Crystal record: In5AlN2Sb4 (P3m1)

This crystal was built from In5AlAs2Sb4 (P3m1; itself made from InSb by substitution) by replacing As by N.

We optimised the atoms and lattice with plane-wave PBE in VASP, keeping the symmetry. For comparison we relaxed it with the machine-learned potential PET-OMAD-S.

Computing times, on virtual CPUs of a shared server
Method | k-points | One run
PBE (VASP) | 8×8×2 | 3.5 min on 2 CPUs
PET-OMAD-S | n/a | under 1 s on 1 CPU
One run is the wall time to compute the 12-atom cell from scratch, at fixed geometry with those k-points, plus any analysis of its bands, orbitals and charges, which differs between methods.

A machine-learned potential finds that this structure, once disturbed, distorts and gains at least 285 meV per atom. The density of states is a broadened average over interpolated bands, and can be 20% or more from the value at the Fermi level itself.

Method | Formation energy (eV/atom) | Volume per atom (Å³) | Density of states within 0.4 eV of E_F (states/eV per atom)
PBE | 0.207 | 28.03 | 0.20
PET-OMAD-S | 0.197 | 26.42 | n/a

It has no band gap in PBE.

At 0 K, PET-OMAD-S finds it unstable, with imaginary vibration at the zone centre (down to 170i cm⁻¹). In PBE it is unstable against its elements.

data_In5AlN2Sb4
_symmetry_space_group_name_H-M 'P3m1'
_symmetry_Int_Tables_number 156
_cell_length_a 4.268
_cell_length_b 4.268
_cell_length_c 21.319
_cell_angle_alpha 90
_cell_angle_beta 90
_cell_angle_gamma 120
loop_
_atom_site_label
_atom_site_fract_x
_atom_site_fract_y
_atom_site_fract_z
Al1 0 0 0.5085
N1 0.3333 0.6667 0.4884
N2 0 0 0.5945
In1 0 0 0.0013
In2 0.6667 0.3333 0.1931
In3 0.3333 0.6667 0.3876
In4 0.6667 0.3333 0.6145
In5 0.3333 0.6667 0.8094
Sb1 0 0 0.134
Sb2 0.6667 0.3333 0.3247
Sb3 0.6667 0.3333 0.7512
Sb4 0.3333 0.6667 0.9427